Rb4KAgTe2H2 (I4/mmm)

This crystal was built from Rb2KTeH (P4/mmm) by replacing 50% of the K by Ag in an ordered pattern.

How was it computed?
We optimised the atoms and lattice with plane-wave r2SCAN in our DFT code, keeping the symmetry. We then ran the hybrid HSE06 (VASP) on the result. For comparison we relaxed it with PBEsol (our DFT code).

Computing times, on virtual CPUs of a shared AMD EPYC server
Method | k-points | One run
r2SCAN (our DFT code) | 5×5×5 | 69 s on 1 CPU
r2SCAN (GPAW) | 5×5×5 | not given
PBEsol (our DFT code) | 5×5×5 | 39 s on 1 CPU
r2SCAN+rVV10 (VASP) | 5×5×5 | not given
HSE06 (VASP) | 3×3×3 | not given
HISS+SOC (our DFT code) | 3×3×3 | 2.2 min on 6 CPUs
One run is the wall time to compute the 10-atom cell from scratch, at fixed geometry with those k-points, plus any analysis of its bands, orbitals and charges, which differs between methods.

A machine-learned potential finds that this structure, once disturbed, distorts and gains at least 13 meV per atom. Spin-orbit coupling is left out of the properties listed below, though the crystal holds Te.

What does the calculation predict?
Band gap (eV): r2SCAN gives 1.15, HSE06 gives 1.53, PBEsol gives 0.68
Formation energy (eV/atom): r2SCAN gives −0.682, PBEsol gives −0.532
Volume per atom (Å³): r2SCAN gives 31.67, PBEsol gives 30.35
Bulk modulus (GPa): PBEsol gives 17
Harmonic-mean electron mass (m_e): r2SCAN gives 0.372, PBEsol gives 0.334

In r2SCAN the gap is direct in this ordered cell; the valence edge is mainly Te p. Local-orbital BLYP in the program SIESTA disagrees on the volume per atom, giving 34.95 Å³.

What is known of its stability?
At 0 K, PBEsol finds it unstable, with imaginary vibration at the zone centre (down to 41i cm⁻¹).

Where are the atoms?
data_Rb4KAgTe2H2
_symmetry_space_group_name_H-M 'I4/mmm'
_symmetry_Int_Tables_number 139
_cell_length_a 8.025
_cell_length_b 8.025
_cell_length_c 9.833
_cell_angle_alpha 90
_cell_angle_beta 90
_cell_angle_gamma 90
loop_
_atom_site_label
_atom_site_fract_x
_atom_site_fract_y
_atom_site_fract_z
H1 0 0 0.1793
Ag1 0 0 0
K1 0 0 0.5
Rb1 0.25 0.25 0.25
Te1 0 0.5 0